Cubic Cs2NaCdF6 from first principles

Cs2NaCdF6 was derived from Cs2KCdF6 (C2/m) by replacing K by Na.

The geometry is from PBEsol (420 eV cutoff) under symmetry constraints. Values from the hybrid HSE06, the machine-learned potential SevenNet-0 and r2SCAN follow a separate relaxation.

Computing times, on virtual CPUs of a shared AMD EPYC server
Method | k-points | One run
PBEsol | 6×6×6 | 25 s on 1 CPU
r2SCAN | 6×6×6 | 13 s on 1 CPU
HISS | 6×6×6 | 27 s on 6 CPUs
HSE06 | 6×6×6 | 26 s on 6 CPUs
SevenNet-0 | n/a | under 1 s on 1 CPU
One run is the wall time to compute the 10-atom cell from scratch, at fixed geometry with those k-points, plus any analysis of its bands, orbitals and charges, which differs between methods.

HSE06 tends to make a metal's bands too wide and its moments too large, so a GGA is often nearer to measurement. The density of states is a broadened average over interpolated bands, and can be 20% or more from the value at the Fermi level itself. A review of the runs doubts the highest phonon at Γ and density of states from HSE06 and HISS, as the cell's symmetry or starting geometry may have kept it from a lower structure. A review of the runs doubts the density of states, as the average over energy may be far from the value at the Fermi level itself, and can even change the other way.

data_Cs2NaCdF6
_symmetry_space_group_name_H-M 'Fm-3m'
_symmetry_Int_Tables_number 225
_cell_length_a 8.902
_cell_length_b 8.902
_cell_length_c 8.902
_cell_angle_alpha 90
_cell_angle_beta 90
_cell_angle_gamma 90
loop_
_atom_site_label
_atom_site_fract_x
_atom_site_fract_y
_atom_site_fract_z
F1 0 0 0.2595
Na1 0 0 0
Cd1 0 0 0.5
Cs1 0.25 0.25 0.25

Property | PBEsol | HSE06 | SevenNet-0 | r2SCAN
Formation energy (eV/atom) | −2.338 | −2.313 | −2.343 | −2.556
Volume per atom (Å³) | 17.63 | 18.33 | 19.34 | 17.73
Bulk modulus (GPa) | 37 | n/a | 31 | 40
Density of states at E_F (states/eV per atom) | 0.86 | 0.82 | n/a | 0.87
Shear modulus (GPa) | 18 | n/a | 15 | 20
Debye temperature from elasticity (K) | 246 | n/a | 225 | 259
Highest phonon at Γ (cm⁻¹) | 393 | 389 | 344 | 396

It has no band gap in PBEsol, and the states at the Fermi level are mainly F p. It has none in HISS or HSE06 either.

At 0 K, PBEsol finds no imaginary vibration at the zone centre, though HSE06 finds it unstable, with imaginary vibration at the zone centre (down to 110i cm⁻¹).